Hexagonal CsCuSe from first principles

CsCuSe was built from KCuSe (P63/mmc) by replacing K by Cs.

We optimised the atoms and lattice with plane-wave r2SCAN in VASP, keeping the symmetry. We then ran the hybrid HSE06 (VASP) on the result. For comparison we relaxed it with PBEsol (VASP) and the machine-learned potential PET-MAD-S 1.6.

Computing times, on virtual CPUs of a shared Intel Xeon server
Method | k-points | One run
r2SCAN (VASP) | 7×7×3 | 6.3 min on 1 CPU
PBEsol (VASP) | 7×7×3 | 60 s on 1 CPU
TASK (VASP) | 7×7×3 | 3.7 min on 1 CPU
HSE06 (VASP) | 8×8×4 | 7.6 min on 16 CPUs
HSE12 (VASP) | 4×4×2 | 4.6 min on 6 CPUs
HSE06+BSE (VASP) | 8×8×3 | 17 min on 16 CPUs
PET-MAD-S 1.6 | n/a | under 1 s on 1 CPU
One run is the wall time to compute the 6-atom cell from scratch, at fixed geometry with those k-points, plus any analysis of its bands, orbitals and charges, which differs between methods. HSE06 (VASP) takes its exact exchange from every second k-point along each axis. The time of a method with +BSE in its name includes its semilocal bands and screening, but not the run whose gap it borrows.

Optical values are for the mean permittivity over polarisations, from direct transitions, broadened by 0.1 eV or more, and lack excitons, local fields and phonons. They have a k-mesh of their own (12×12×6), which can leave them a few per cent off. For HSE06 they come from the transitions of r2SCAN, all moved by the difference between the direct gaps, which can jump by a few tenths of an eV where that gap changes its k-point or its bands. The onset of absorption is not the band gap. In tests on known crystals, it was typically 23% too low in PBEsol and 8% too low in r2SCAN, but 9% too high with the hybrid HSE06. In tests on transparent crystals, the index at 589 nm was typically 11% too high in PBEsol and 6% too high in r2SCAN, and 3 or 4% off with the hybrid HSE06. In tests on known crystals, the index and extinction at 193 nm were typically 0.1 off, and at times 0.6. A method whose gap is too narrow can find absorption in a crystal that is really transparent at that wavelength.

Property | Method and value
Band gap (eV) | r2SCAN gives 0.67, HSE06 gives 1.40, PBEsol gives 0.33
Formation energy (eV/atom) | r2SCAN gives −0.779, PBEsol gives −0.647, PET-MAD-S 1.6 gives −0.787
Volume per atom (Å³) | r2SCAN gives 28.46, PBEsol gives 27.37, PET-MAD-S 1.6 gives 28.57
Onset of strong absorption (10 per μm), in eV | r2SCAN gives 2.29, HSE06 gives 2.63, PBEsol gives 1.89
Reflectance at 589 nm (%) | r2SCAN gives 21.6, HSE06 gives 19.4, PBEsol gives 24.4
Refractive index at 589 nm | r2SCAN gives 2.67, HSE06 gives 2.55, PBEsol gives 2.85
Extinction coefficient at 193 nm | r2SCAN gives 1.25, HSE06 gives 1.01, PBEsol gives 1.52
Bulk modulus (GPa) | PBEsol gives 39, PET-MAD-S 1.6 gives 34

In r2SCAN the gap is direct; the valence edge is mainly Cu d and Se p; the conduction edge is mainly Cu s, Se s and Cu d.

At 0 K, PBEsol finds no imaginary vibration at the zone centre.

The crystal is hexagonal (P63/mmc). Its primitive cell in POSCAR format:
CsCuSe
1.0
4.2074 0 0
-2.1037 3.6437 0
0 0 11.1383
Cs Cu Se
2 2 2
Direct
0 0 0
0 0 0.5
0.3333 0.6667 0.25
0.6667 0.3333 0.75
0.3333 0.6667 0.75
0.6667 0.3333 0.25